Relaxed structures: Zn3HgSTe3

In Zn3HgSTe3, every Zn atom was replaced by Mg, Cd or Pb. Each began in the structure of Zn3HgSTe3, and the atoms and the lattice relaxed within its symmetry.

Zn3HgSTe3 (Pmm2), relaxed in PBEsol:
{"group": "Pmm2", "cell": {"a": 4.266, "b": 8.462, "c": 6.005}, "sites": [["Hg", "1b", 0, 0.5, 0.2132], ["S", "1d", 0.5, 0.5, 0.9694], ["Te", "1c", 0.5, 0, 0.0057], ["Te", "2g", 0, 0.2488, 0.5124], ["Zn", "1a", 0, 0, 0.259], ["Zn", "2h", 0.5, 0.2658, 0.764]]}

Cd3HgSTe3 (Pmm2), held on the lattice of Zn3HgSTe3, relaxed in PBEsol:
{"group": "Pmm2", "cell": {"a": 4.266, "b": 8.462, "c": 6.005}, "sites": [["Cd", "1a", 0, 0, 0.2727], ["Cd", "2h", 0.5, 0.2657, 0.7647], ["Hg", "1b", 0, 0.5, 0.1951], ["S", "1d", 0.5, 0.5, 0.9973], ["Te", "1c", 0.5, 0, 0.0035], ["Te", "2g", 0, 0.2668, 0.501]]}
